Relaxed structures: AmP

In AmP, every Am atom was replaced by Sc, Y, Sn or La. Each began in the structure of AmP, and the atoms and the lattice relaxed within its symmetry.

AmP (Fm-3m), spin-polarized, relaxed in MS-B86bl (VASP):
{"group": "Fm-3m", "cell": {"a": 5.68}, "sites": [["Am", "4a", 0, 0, 0], ["P", "4b", 0, 0, 0.5]]}

AmP (Fm-3m), spin-polarized, relaxed in HSE06 (our DFT code):
{"group": "Fm-3m", "cell": {"a": 5.798}, "sites": [["Am", "4a", 0, 0, 0], ["P", "4b", 0, 0, 0.5]]}

ScP (Fm-3m), relaxed in MS-B86bl (VASP):
{"group": "Fm-3m", "cell": {"a": 5.348}, "sites": [["P", "4b", 0, 0, 0.5], ["Sc", "4a", 0, 0, 0]]}

YP (Fm-3m), relaxed in MS-B86bl (VASP):
{"group": "Fm-3m", "cell": {"a": 5.697}, "sites": [["P", "4b", 0, 0, 0.5], ["Y", "4a", 0, 0, 0]]}

SnP (Fm-3m), relaxed in LDA (our DFT code):
{"group": "Fm-3m", "cell": {"a": 5.48}, "sites": [["P", "4b", 0, 0, 0.5], ["Sn", "4a", 0, 0, 0]]}

SnP (Fm-3m), relaxed in MS-B86bl (VASP):
{"group": "Fm-3m", "cell": {"a": 5.557}, "sites": [["P", "4b", 0, 0, 0.5], ["Sn", "4a", 0, 0, 0]]}

LaP (Fm-3m), relaxed in MS-B86bl (VASP):
{"group": "Fm-3m", "cell": {"a": 6.066}, "sites": [["La", "4a", 0, 0, 0], ["P", "4b", 0, 0, 0.5]]}

LaP (Fm-3m), relaxed in HSE06 (our DFT code):
{"group": "Fm-3m", "cell": {"a": 6.048}, "sites": [["La", "4a", 0, 0, 0], ["P", "4b", 0, 0, 0.5]]}

LaP (Fm-3m), held on the lattice of AmP, relaxed in PBEsol (our DFT code):
{"group": "Fm-3m", "cell": {"a": 5.632}, "sites": [["La", "4a", 0, 0, 0], ["P", "4b", 0, 0, 0.5]]}

LaP (Fm-3m), held on the lattice of AmP, relaxed in LDA (our DFT code):
{"group": "Fm-3m", "cell": {"a": 5.574}, "sites": [["La", "4a", 0, 0, 0], ["P", "4b", 0, 0, 0.5]]}

LaP (Fm-3m), held on the lattice of AmP, relaxed in r2SCAN (our DFT code):
{"group": "Fm-3m", "cell": {"a": 5.781}, "sites": [["La", "4a", 0, 0, 0], ["P", "4b", 0, 0, 0.5]]}

LaP (Fm-3m), held on the lattice of AmP, relaxed in MS-B86bl (VASP):
{"group": "Fm-3m", "cell": {"a": 5.681}, "sites": [["La", "4a", 0, 0, 0], ["P", "4b", 0, 0, 0.5]]}

LaP (Fm-3m), held on the lattice of AmP, relaxed in HSE06 (our DFT code):
{"group": "Fm-3m", "cell": {"a": 5.798}, "sites": [["La", "4a", 0, 0, 0], ["P", "4b", 0, 0, 0.5]]}
